Relaxed structures: Ga4SeS3

One point defect at a time was put into Ga4SeS3: Se-on-S antisite (site 1 of 3); Ga-on-Se antisite. The perfect cell has 32 atoms. Its lattice was held, and the atoms relaxed.

A neutral Ga-on-Se antisite in Ga4SeS3 (P3m1), 32-atom cell, spin-polarized, relaxed in PBE+D3(BJ) (GPAW):
{"group": "P3m1", "cell": {"a": 7.298, "c": 15.579}, "sites": [["Ga", "1a", 0, 0, 0.0444], ["Ga", "1a", 0, 0, 0.6632], ["Ga", "1a", 0, 0, 0.8196], ["Ga", "1c", "2/3", "1/3", 0.1805], ["Ga", "1c", "2/3", "1/3", 0.3385], ["Ga", "3d", 0.1588, 0.3175, 0.1851], ["Ga", "3d", 0.1687, 0.3374, 0.3425], ["Ga", "3d", 0.5007, 0.0013, 0.6655], ["Ga", "3d", 0.5016, 0.0033, 0.8224], ["S", "1a", 0, 0, 0.4096], ["S", "1c", "2/3", "1/3", 0.5968], ["S", "1c", "2/3", "1/3", 0.8943], ["S", "3d", 0.1668, 0.3336, 0.8903], ["S", "3d", 0.1674, 0.3349, 0.5971], ["S", "3d", 0.5022, 0.0045, 0.4114], ["Se", "3d", 0.0042, 0.5021, 0.1033]]}
